Relaxed structures: CdSbBr

In CdSbBr, a fraction x of the Sb atoms was replaced by As. Every composition used one cell of 12 atoms with 4 of these sites, and the atoms and the lattice relaxed.

CdSbBr (P21/m), relaxed in optB88-vdW (CP2K):
{"group": "P2_1/m", "cell": {"a": 4.897, "b": 4.271, "c": 9.495, "beta": 102.08}, "sites": [["Br", "2e", 0.2161, 0.25, 0.3936], ["Cd", "2e", 0.1587, 0.25, 0.6971], ["Sb", "2e", 0.3793, 0.75, 0.0732]]}

Cd4Sb3AsBr4 (Cm), relaxed in HSE06+D3(BJ) (our DFT code):
{"group": "Cm", "cell": {"a": 9.551, "b": 8.24, "c": 9.637, "beta": 111.2}, "sites": [["As", "2a", 0.4367, 0, 0.0945], ["Br", "2a", 0.0432, 0, 0.5969], ["Br", "2a", 0.0628, 0.5, 0.6081], ["Br", "4b", 0.2171, 0.2455, 0.4053], ["Cd", "2a", 0.2403, 0.5, 0.2455], ["Cd", "2a", 0.2635, 0, 0.2468], ["Cd", "4b", 0.4814, 0.2496, 0.7383], ["Sb", "2a", 0.44, 0.5, 0.1012], ["Sb", "4b", 0.3082, 0.239, 0.9098]]}

Cd2SbAsBr2 (Pm), relaxed in rVV10 (our DFT code):
{"group": "Pm", "cell": {"a": 4.76, "b": 4.168, "c": 9.258, "beta": 97.58}, "sites": [["As", "1b", 0.4486, 0.5, 0.0964], ["Br", "1a", 0.2164, 0, 0.4046], ["Br", "1b", 0.7318, 0.5, 0.6145], ["Cd", "1a", 0.076, 0, 0.7188], ["Cd", "1b", 0.9617, 0.5, 0.244], ["Sb", "1a", 0.5656, 0, 0.9217]]}

Cd2SbAsBr2 (Pm), relaxed in r2SCAN+D3(BJ) (our DFT code):
{"group": "Pm", "cell": {"a": 4.733, "b": 4.016, "c": 9.857, "beta": 99.05}, "sites": [["As", "1b", 0.4931, 0.5, 0.0938], ["Br", "1a", 0.203, 0, 0.3875], ["Br", "1b", 0.7533, 0.5, 0.6129], ["Cd", "1a", 0.9991, 0, 0.7628], ["Cd", "1b", 0.0209, 0.5, 0.222], ["Sb", "1a", 0.5306, 0, 0.9211]]}

Cd2SbAsBr2 (Pm), relaxed in HSE06+D3(BJ) (our DFT code):
{"group": "Pm", "cell": {"a": 4.665, "b": 4.014, "c": 9.229, "beta": 97.49}, "sites": [["As", "1b", 0.4725, 0.5, 0.0957], ["Br", "1a", 0.2126, 0, 0.3997], ["Br", "1b", 0.7362, 0.5, 0.6092], ["Cd", "1a", 0.0369, 0, 0.7414], ["Cd", "1b", 0.9901, 0.5, 0.2351], ["Sb", "1a", 0.5516, 0, 0.9189]]}

Cd2SbAsBr2 (Pm), relaxed in optB88-vdW (CP2K):
{"group": "Pm", "cell": {"a": 4.777, "b": 4.171, "c": 9.302, "beta": 97.59}, "sites": [["As", "1b", 0.4459, 0.5, 0.0966], ["Br", "1a", 0.2182, 0, 0.4021], ["Br", "1b", 0.7382, 0.5, 0.6125], ["Cd", "1a", 0.0762, 0, 0.7201], ["Cd", "1b", 0.9561, 0.5, 0.246], ["Sb", "1a", 0.5655, 0, 0.9226]]}

Cd4SbAs3Br4 (Cm), relaxed in r2SCAN+D3(BJ) (our DFT code) (doubtful: it relaxed to a cell whose proportions differ from the given one's by over 8%):
{"group": "Cm", "cell": {"a": 9.305, "b": 7.826, "c": 10.452, "beta": 107.29}, "sites": [["As", "2a", 0.421, 0.5, 0.075], ["As", "4b", 0.3294, 0.2637, 0.9149], ["Br", "2a", 0.0235, 0.5, 0.6149], ["Br", "2a", 0.0621, 0, 0.6267], ["Br", "4b", 0.1988, 0.2541, 0.3808], ["Cd", "2a", 0.2165, 0, 0.221], ["Cd", "2a", 0.2394, 0.5, 0.2211], ["Cd", "4b", 0.0289, 0.2504, 0.7849], ["Sb", "2a", 0.4232, 0, 0.0802]]}

Cd4SbAs3Br4 (Cm), relaxed in HSE06+D3(BJ) (our DFT code) (doubtful: it relaxed to a cell whose proportions differ from the given one's by over 8%):
{"group": "Cm", "cell": {"a": 9.189, "b": 7.765, "c": 10.247, "beta": 108.52}, "sites": [["As", "2a", 0.4257, 0.5, 0.076], ["As", "4b", 0.3243, 0.2634, 0.9142], ["Br", "2a", 0.0285, 0.5, 0.6102], ["Br", "2a", 0.0625, 0, 0.6227], ["Br", "4b", 0.1971, 0.2547, 0.3848], ["Cd", "2a", 0.2271, 0, 0.2275], ["Cd", "2a", 0.2495, 0.5, 0.2274], ["Cd", "4b", 0.018, 0.2502, 0.7786], ["Sb", "2a", 0.428, 0, 0.0811]]}

CdAsBr (P21/m), relaxed in rVV10 (our DFT code):
{"group": "P2_1/m", "cell": {"a": 4.601, "b": 3.924, "c": 9.8, "beta": 96.28}, "sites": [["As", "2e", 0.4639, 0.75, 0.0798], ["Br", "2e", 0.2426, 0.25, 0.3846], ["Cd", "2e", 0.0275, 0.25, 0.7695]]}

CdAsBr (P21/m), relaxed in r2SCAN+D3(BJ) (our DFT code):
{"group": "P2_1/m", "cell": {"a": 4.541, "b": 3.811, "c": 10.16, "beta": 97.43}, "sites": [["As", "2e", 0.4813, 0.75, 0.0769], ["Br", "2e", 0.228, 0.25, 0.3758], ["Cd", "2e", 0.0034, 0.75, 0.2144]]}

CdAsBr (P21/m), relaxed in HSE06+D3(BJ) (our DFT code):
{"group": "P2_1/m", "cell": {"a": 4.492, "b": 3.781, "c": 9.929, "beta": 96.79}, "sites": [["As", "2e", 0.4767, 0.75, 0.0777], ["Br", "2e", 0.2348, 0.25, 0.3793], ["Cd", "2e", 0.0045, 0.25, 0.7811]]}
